Orthorhombic VNb6Au from first principles

This crystal was built from TaNb6Au (Amm2) by replacing Ta by V.

How was it computed?
VASP relaxed the cell in r2SCAN, with PBE PAW potentials (V_sv, Nb_sv, Au), a 500 eV cutoff, Gaussian smearing of 0.1 eV. A copy was also relaxed with PBEsol (GPAW) and the machine-learned potential PET-MAD-S 1.6.

Computing times, on virtual CPUs of a shared Intel Xeon server
Method | k-points | One run
r2SCAN (VASP) | 10×6×6 | not given
r2SCAN (GPAW) | 10×6×6 | 5.1 min on 8 CPUs
PBEsol (GPAW) | 10×6×6 | 2.6 min on 8 CPUs
PET-MAD-S 1.6 | n/a | under 1 s on 1 CPU
One run is the wall time to compute the 8-atom cell from scratch, at fixed geometry with those k-points, plus any analysis of its bands, orbitals and charges, which differs between methods.

The density of states is a broadened average over interpolated bands, and can be 20% or more from the value at the Fermi level itself.

What does the calculation predict?
Property | r2SCAN | PBEsol | PET-MAD-S 1.6
Formation energy (eV/atom) | −0.058 | −0.057 | −0.040
Volume per atom (Å³) | 17.31 | 16.88 | 17.45
Bulk modulus (GPa) | n/a | n/a | 145
Density of states at E_F (states/eV per atom) | 0.83 | 0.87 | n/a

It has no band gap in r2SCAN, and the states at the Fermi level are mainly Nb d and V d.

What is known of its stability?
At 0 K, PET-MAD-S 1.6 finds no imaginary vibration in a supercell of 16 atoms.

Where are the atoms?
The crystal is orthorhombic (Amm2). Its primitive cell in POSCAR format:
VNb6Au
1.0
3.3313 0 0
0 4.5827 4.5354
0 -4.5827 4.5354
Nb V Au
6 1 1
Direct
0 0.4889 0.4889
0.5 0.2392 0.2392
0 0.4886 0.997
0 0.997 0.4886
0.5 0.7482 0.2364
0.5 0.2364 0.7482
0 0.0055 0.0055
0.5 0.7521 0.7521